Relaxed structures: Hf2ZrTiO8

Biaxial strain was applied to Hf2ZrTiO8 in the (010) plane. Positive strain is tensile. Indices refer to the conventional cell of the ordered crystal (Cm). The atoms and the rest of the lattice relaxed, so that the only stress is the imposed one.

Hf2ZrTiO8 (Cm), relaxed in r2SCAN (VASP):
{"group": "Cm", "cell": {"a": 11.043, "b": 3.95, "c": 7.869, "beta": 110.67}, "sites": [["Hf", "2a", 0.0013, 0, 0.9976], ["Hf", "2a", 0.2438, 0.5, 0.6207], ["O", "2a", 0.0386, 0.5, 0.5195], ["O", "2a", 0.0463, 0.5, 0.0223], ["O", "2a", 0.1921, 0, 0.597], ["O", "2a", 0.2042, 0, 0.1016], ["O", "2a", 0.2997, 0.5, 0.8963], ["O", "2a", 0.3032, 0.5, 0.4054], ["O", "2a", 0.4561, 0.5, 0.7201], ["O", "2a", 0.461, 0.5, 0.2372], ["Ti", "2a", 0.4989, 0.5, 0.5021], ["Zr", "2a", 0.2548, 0.5, 0.1303]]}

Hf2ZrTiO8 (Cm), relaxed in PBEsol (VASP):
{"group": "Cm", "cell": {"a": 11.02, "b": 3.94, "c": 7.849, "beta": 110.68}, "sites": [["Hf", "2a", 0.0014, 0, 0.9978], ["Hf", "2a", 0.2437, 0.5, 0.6206], ["O", "2a", 0.0382, 0.5, 0.5192], ["O", "2a", 0.0469, 0.5, 0.0228], ["O", "2a", 0.1917, 0, 0.5969], ["O", "2a", 0.2046, 0, 0.1015], ["O", "2a", 0.2996, 0.5, 0.8965], ["O", "2a", 0.3034, 0.5, 0.4052], ["O", "2a", 0.4558, 0.5, 0.7198], ["O", "2a", 0.461, 0.5, 0.2374], ["Ti", "2a", 0.4989, 0.5, 0.502], ["Zr", "2a", 0.2549, 0.5, 0.1303]]}

Hf2ZrTiO8 (Cm), -1% biaxial strain in the (010) plane, relaxed in r2SCAN (VASP):
{"group": "Cm", "cell": {"a": 10.932, "b": 3.979, "c": 7.79, "beta": 110.67}, "sites": [["Hf", "2a", 0.0024, 0, 0.9982], ["Hf", "2a", 0.2421, 0.5, 0.6199], ["O", "2a", 0.0374, 0.5, 0.5187], ["O", "2a", 0.0449, 0.5, 0.0218], ["O", "2a", 0.1931, 0, 0.5978], ["O", "2a", 0.2057, 0, 0.1019], ["O", "2a", 0.2991, 0.5, 0.8961], ["O", "2a", 0.3024, 0.5, 0.405], ["O", "2a", 0.4572, 0.5, 0.7204], ["O", "2a", 0.4622, 0.5, 0.2381], ["Ti", "2a", 0.0001, 0, 0.5024], ["Zr", "2a", 0.2534, 0.5, 0.1295]]}

Hf2ZrTiO8 (Cm), -1% biaxial strain in the (010) plane, relaxed in PBEsol (VASP):
{"group": "Cm", "cell": {"a": 10.909, "b": 3.969, "c": 7.771, "beta": 110.68}, "sites": [["Hf", "2a", 0.0026, 0, 0.9984], ["Hf", "2a", 0.2419, 0.5, 0.6198], ["O", "2a", 0.0369, 0.5, 0.5185], ["O", "2a", 0.0454, 0.5, 0.0224], ["O", "2a", 0.1929, 0, 0.5977], ["O", "2a", 0.2061, 0, 0.1018], ["O", "2a", 0.299, 0.5, 0.8963], ["O", "2a", 0.3026, 0.5, 0.4048], ["O", "2a", 0.4568, 0.5, 0.7201], ["O", "2a", 0.4622, 0.5, 0.2382], ["Ti", "2a", 0.0001, 0, 0.5023], ["Zr", "2a", 0.2535, 0.5, 0.1296]]}

Hf2ZrTiO8 (Cm), -2% biaxial strain in the (010) plane, relaxed in r2SCAN (VASP):
{"group": "Cm", "cell": {"a": 10.822, "b": 4.007, "c": 7.712, "beta": 110.67}, "sites": [["Hf", "2a", 0.0036, 0, 0.9988], ["Hf", "2a", 0.2404, 0.5, 0.6192], ["O", "2a", 0.036, 0.5, 0.5179], ["O", "2a", 0.0433, 0.5, 0.0212], ["O", "2a", 0.1943, 0, 0.5986], ["O", "2a", 0.2074, 0, 0.1025], ["O", "2a", 0.2985, 0.5, 0.8959], ["O", "2a", 0.3017, 0.5, 0.4047], ["O", "2a", 0.4582, 0.5, 0.7208], ["O", "2a", 0.4634, 0.5, 0.2389], ["Ti", "2a", 0.0012, 0, 0.5028], ["Zr", "2a", 0.2519, 0.5, 0.1288]]}

Hf2ZrTiO8 (Cm), -2% biaxial strain in the (010) plane, relaxed in PBEsol (VASP):
{"group": "Cm", "cell": {"a": 10.799, "b": 3.998, "c": 7.692, "beta": 110.68}, "sites": [["Hf", "2a", 0.0038, 0, 0.999], ["Hf", "2a", 0.2402, 0.5, 0.619], ["O", "2a", 0.0355, 0.5, 0.5176], ["O", "2a", 0.0437, 0.5, 0.0217], ["O", "2a", 0.1942, 0, 0.5987], ["O", "2a", 0.2079, 0, 0.1024], ["O", "2a", 0.2985, 0.5, 0.8961], ["O", "2a", 0.3019, 0.5, 0.4045], ["O", "2a", 0.4578, 0.5, 0.7204], ["O", "2a", 0.4633, 0.5, 0.239], ["Ti", "2a", 0.0013, 0, 0.5028], ["Zr", "2a", 0.252, 0.5, 0.1288]]}

Hf2ZrTiO8 (Cm), -3% biaxial strain in the (010) plane, relaxed in r2SCAN (VASP):
{"group": "Cm", "cell": {"a": 10.711, "b": 4.035, "c": 7.633, "beta": 110.67}, "sites": [["Hf", "2a", 0.0048, 0, 0.9995], ["Hf", "2a", 0.2388, 0.5, 0.6184], ["O", "2a", 0.0345, 0.5, 0.517], ["O", "2a", 0.0416, 0.5, 0.0204], ["O", "2a", 0.1958, 0, 0.5995], ["O", "2a", 0.2092, 0, 0.1032], ["O", "2a", 0.298, 0.5, 0.8957], ["O", "2a", 0.3012, 0.5, 0.4044], ["O", "2a", 0.4591, 0.5, 0.7211], ["O", "2a", 0.4644, 0.5, 0.2396], ["Ti", "2a", 0.0023, 0, 0.5032], ["Zr", "2a", 0.2505, 0.5, 0.128]]}

Hf2ZrTiO8 (Cm), -3% biaxial strain in the (010) plane, relaxed in PBEsol (VASP):
{"group": "Cm", "cell": {"a": 10.689, "b": 4.026, "c": 7.614, "beta": 110.68}, "sites": [["Hf", "2a", 0.0051, 0, 0.9997], ["Hf", "2a", 0.2385, 0.5, 0.6182], ["O", "2a", 0.0338, 0.5, 0.5167], ["O", "2a", 0.0419, 0.5, 0.0208], ["O", "2a", 0.1957, 0, 0.5996], ["O", "2a", 0.2098, 0, 0.1032], ["O", "2a", 0.2981, 0.5, 0.896], ["O", "2a", 0.3014, 0.5, 0.4043], ["O", "2a", 0.4586, 0.5, 0.7207], ["O", "2a", 0.4643, 0.5, 0.2397], ["Ti", "2a", 0.0025, 0, 0.5032], ["Zr", "2a", 0.2505, 0.5, 0.128]]}

Hf2ZrTiO8 (Cm), -3% biaxial strain in the (010) plane, other dimensions held, relaxed in r2SCAN (VASP):
{"group": "Cm", "cell": {"a": 10.711, "b": 3.95, "c": 7.633, "beta": 110.67}, "sites": [["Hf", "2a", 0.0034, 0, 0.9986], ["Hf", "2a", 0.2405, 0.5, 0.6192], ["O", "2a", 0.034, 0.5, 0.517], ["O", "2a", 0.0428, 0.5, 0.0215], ["O", "2a", 0.1951, 0, 0.5995], ["O", "2a", 0.2084, 0, 0.1018], ["O", "2a", 0.2979, 0.5, 0.8957], ["O", "2a", 0.3015, 0.5, 0.4046], ["O", "2a", 0.4582, 0.5, 0.7209], ["O", "2a", 0.4647, 0.5, 0.2396], ["Ti", "2a", 0.0009, 0, 0.5025], ["Zr", "2a", 0.2525, 0.5, 0.1291]]}

Hf2ZrTiO8 (Cm), -3% biaxial strain in the (010) plane, other dimensions held, relaxed in PBEsol (VASP):
{"group": "Cm", "cell": {"a": 10.689, "b": 3.94, "c": 7.614, "beta": 110.68}, "sites": [["Hf", "2a", 0.0036, 0, 0.9987], ["Hf", "2a", 0.2402, 0.5, 0.6191], ["O", "2a", 0.0333, 0.5, 0.5167], ["O", "2a", 0.0433, 0.5, 0.0235], ["O", "2a", 0.1949, 0, 0.5997], ["O", "2a", 0.2089, 0, 0.1001], ["O", "2a", 0.298, 0.5, 0.8958], ["O", "2a", 0.3017, 0.5, 0.4044], ["O", "2a", 0.4578, 0.5, 0.7206], ["O", "2a", 0.4646, 0.5, 0.2398], ["Ti", "2a", 0.0011, 0, 0.5025], ["Zr", "2a", 0.2526, 0.5, 0.1291]]}
